Relaxed structures: W2SSe3

In W2SSe3, every W atom was replaced by Mo or Sn. Each began in the structure of W2SSe3, and the atoms and the lattice relaxed within its symmetry.

W2SSe3 (P3m1), relaxed in optB86b-vdW (VASP):
{"group": "P3m1", "cell": {"a": 3.264, "c": 12.934}, "sites": [["S", "1b", "1/3", "2/3", 0.6244], ["Se", "1b", "1/3", "2/3", 0.8749], ["Se", "1c", "2/3", "1/3", 0.1213], ["Se", "1c", "2/3", "1/3", 0.384], ["W", "1b", "1/3", "2/3", 0.2526], ["W", "1c", "2/3", "1/3", 0.7428]]}

W2SSe3 (P3m1), relaxed in optB88-vdW (CP2K):
{"group": "P3m1", "cell": {"a": 3.301, "c": 13.096}, "sites": [["S", "1b", "1/3", "2/3", 0.6256], ["Se", "1b", "1/3", "2/3", 0.8726], ["Se", "1c", "2/3", "1/3", 0.1235], ["Se", "1c", "2/3", "1/3", 0.3831], ["W", "1b", "1/3", "2/3", 0.2533], ["W", "1c", "2/3", "1/3", 0.7419]]}

Mo2SSe3 (P3m1), relaxed in optB86b-vdW (VASP):
{"group": "P3m1", "cell": {"a": 3.265, "c": 12.868}, "sites": [["Mo", "1b", "1/3", "2/3", 0.2526], ["Mo", "1c", "2/3", "1/3", 0.7427], ["S", "1b", "1/3", "2/3", 0.6244], ["Se", "1b", "1/3", "2/3", 0.8749], ["Se", "1c", "2/3", "1/3", 0.1215], ["Se", "1c", "2/3", "1/3", 0.3839]]}

Mo2SSe3 (P3m1), relaxed in optB88-vdW (CP2K):
{"group": "P3m1", "cell": {"a": 3.306, "c": 13.028}, "sites": [["Mo", "1b", "1/3", "2/3", 0.2536], ["Mo", "1c", "2/3", "1/3", 0.7416], ["S", "1b", "1/3", "2/3", 0.6249], ["Se", "1b", "1/3", "2/3", 0.8726], ["Se", "1c", "2/3", "1/3", 0.1238], ["Se", "1c", "2/3", "1/3", 0.3836]]}

Sn2SSe3 (P3m1), relaxed in optB86b-vdW (VASP):
{"group": "P3m1", "cell": {"a": 3.803, "c": 11.593}, "sites": [["S", "1b", "1/3", "2/3", 0.6119], ["Se", "1b", "1/3", "2/3", 0.9029], ["Se", "1c", "2/3", "1/3", 0.0938], ["Se", "1c", "2/3", "1/3", 0.3954], ["Sn", "1b", "1/3", "2/3", 0.2486], ["Sn", "1c", "2/3", "1/3", 0.7474]]}

Sn2SSe3 (P3m1), relaxed in r2SCAN+rVV10 (VASP):
{"group": "P3m1", "cell": {"a": 3.747, "c": 12.017}, "sites": [["S", "1b", "1/3", "2/3", 0.6163], ["Se", "1b", "1/3", "2/3", 0.8916], ["Se", "1c", "2/3", "1/3", 0.1053], ["Se", "1c", "2/3", "1/3", 0.3905], ["Sn", "1b", "1/3", "2/3", 0.2491], ["Sn", "1c", "2/3", "1/3", 0.7471]]}

Sn2SSe3 (P3m1), relaxed in optB88-vdW (CP2K):
{"group": "P3m1", "cell": {"a": 3.902, "c": 11.683}, "sites": [["S", "1b", "1/3", "2/3", 0.6109], ["Se", "1b", "1/3", "2/3", 0.9047], ["Se", "1c", "2/3", "1/3", 0.0922], ["Se", "1c", "2/3", "1/3", 0.396], ["Sn", "1b", "1/3", "2/3", 0.25], ["Sn", "1c", "2/3", "1/3", 0.7462]]}

Sn2SSe3 (P3m1), held on the lattice of W2SSe3, relaxed in PBE+D3(BJ) (GPAW):
{"group": "P3m1", "cell": {"a": 3.245, "c": 12.615}, "sites": [["S", "1b", "1/3", "2/3", 0.6034], ["Se", "1b", "1/3", "2/3", 0.9132], ["Se", "1c", "2/3", "1/3", 0.075], ["Se", "1c", "2/3", "1/3", 0.4163], ["Sn", "1b", "1/3", "2/3", 0.2535], ["Sn", "1c", "2/3", "1/3", 0.7385]]}

Sn2SSe3 (P3m1), held on the lattice of W2SSe3, relaxed in optB86b-vdW (VASP):
{"group": "P3m1", "cell": {"a": 3.264, "c": 12.939}, "sites": [["S", "1b", "1/3", "2/3", 0.6077], ["Se", "1b", "1/3", "2/3", 0.9059], ["Se", "1c", "2/3", "1/3", 0.0821], ["Se", "1c", "2/3", "1/3", 0.4135], ["Sn", "1b", "1/3", "2/3", 0.2516], ["Sn", "1c", "2/3", "1/3", 0.7392]]}

Sn2SSe3 (P3m1), held on the lattice of W2SSe3, relaxed in optB88-vdW (CP2K):
{"group": "P3m1", "cell": {"a": 3.301, "c": 13.101}, "sites": [["S", "1b", "1/3", "2/3", 0.6036], ["Se", "1b", "1/3", "2/3", 0.9204], ["Se", "1c", "2/3", "1/3", 0.0701], ["Se", "1c", "2/3", "1/3", 0.4149], ["Sn", "1b", "1/3", "2/3", 0.2588], ["Sn", "1c", "2/3", "1/3", 0.7323]]}
